Relaxed structures: ZrTiN2

Biaxial strain was applied to ZrTiN2 in the (0001) plane. Positive strain is tensile. The atoms and the rest of the lattice relaxed, so that the only stress is the imposed one.

ZrTiN2 (P-6m2), relaxed in SCAN (VASP):
{"group": "P-6m2", "cell": {"a": 3.067, "c": 5.3}, "sites": [["N", "2h", "1/3", "2/3", 0.2625], ["Ti", "1b", 0, 0, 0.5], ["Zr", "1e", "2/3", "1/3", 0]]}

ZrTiN2 (P-6m2), -1.5% biaxial strain in the (0001) plane, relaxed in SCAN (VASP):
{"group": "P-6m2", "cell": {"a": 3.021, "c": 5.337}, "sites": [["N", "2h", "1/3", "2/3", 0.2634], ["Ti", "1b", 0, 0, 0.5], ["Zr", "1e", "2/3", "1/3", 0]]}

ZrTiN2 (P-6m2), -0.75% biaxial strain in the (0001) plane, relaxed in SCAN (VASP):
{"group": "P-6m2", "cell": {"a": 3.044, "c": 5.319}, "sites": [["N", "2h", "1/3", "2/3", 0.2629], ["Ti", "1b", 0, 0, 0.5], ["Zr", "1e", "2/3", "1/3", 0]]}

ZrTiN2 (P-6m2), +0.75% biaxial strain in the (0001) plane, relaxed in SCAN (VASP):
{"group": "P-6m2", "cell": {"a": 3.09, "c": 5.285}, "sites": [["N", "2h", "1/3", "2/3", 0.262], ["Ti", "1b", 0, 0, 0.5], ["Zr", "1e", "2/3", "1/3", 0]]}

ZrTiN2 (P-6m2), +1.5% biaxial strain in the (0001) plane, relaxed in SCAN (VASP):
{"group": "P-6m2", "cell": {"a": 3.113, "c": 5.271}, "sites": [["N", "2h", "1/3", "2/3", 0.2616], ["Ti", "1b", 0, 0, 0.5], ["Zr", "1e", "2/3", "1/3", 0]]}

ZrTiN2 (P-6m2), +1.5% biaxial strain in the (0001) plane, other dimensions held, relaxed in SCAN (VASP):
{"group": "P-6m2", "cell": {"a": 3.113, "c": 5.3}, "sites": [["N", "2h", "1/3", "2/3", 0.2616], ["Ti", "1b", 0, 0, 0.5], ["Zr", "1e", "2/3", "1/3", 0]]}
